Relaxed structures: Sr4Te3S

In Sr4Te3S, one Sr atom in 16 (next to 6 Te) was replaced by K or Ba. All runs used one cell of 32 atoms, in which the atoms and the lattice relaxed.

K substituting for Sr (next to 6 Te) in Sr4Te3S (Pm-3m), 1 in 16, relaxed in r2SCAN:
{"group": "Im-3m", "cell": {"a": 13.15}, "sites": [["K", "2a", 0, 0, 0], ["S", "8c", 0.25, 0.25, 0.25], ["Sr", "6b", 0, 0, 0.5], ["Sr", "24h", 0, 0.2492, 0.2492], ["Te", "12d", 0, 0.25, 0.5], ["Te", "12e", 0, 0, 0.2545]]}

K substituting for Sr (next to 6 Te) in Sr4Te3S (Pm-3m), 1 in 16, relaxed in PBEsol:
{"group": "Im-3m", "cell": {"a": 12.961}, "sites": [["K", "2a", 0, 0, 0], ["S", "8c", 0.25, 0.25, 0.25], ["Sr", "6b", 0, 0, 0.5], ["Sr", "24h", 0, 0.2493, 0.2493], ["Te", "12d", 0, 0.25, 0.5], ["Te", "12e", 0, 0, 0.2542]]}

Ba substituting for Sr (next to 6 Te) in Sr4Te3S (Pm-3m), 1 in 16, relaxed in r2SCAN:
{"group": "Im-3m", "cell": {"a": 13.19}, "sites": [["Ba", "2a", 0, 0, 0], ["S", "8c", 0.25, 0.25, 0.25], ["Sr", "6b", 0, 0, 0.5], ["Sr", "24h", 0, 0.2506, 0.2506], ["Te", "12d", 0, 0.25, 0.5], ["Te", "12e", 0, 0, 0.255]]}

Ba substituting for Sr (next to 6 Te) in Sr4Te3S (Pm-3m), 1 in 16, relaxed in PBEsol:
{"group": "Im-3m", "cell": {"a": 13.0}, "sites": [["Ba", "2a", 0, 0, 0], ["S", "8c", 0.25, 0.25, 0.25], ["Sr", "6b", 0, 0, 0.5], ["Sr", "24h", 0, 0.2506, 0.2506], ["Te", "12d", 0, 0.25, 0.5], ["Te", "12e", 0, 0, 0.2549]]}
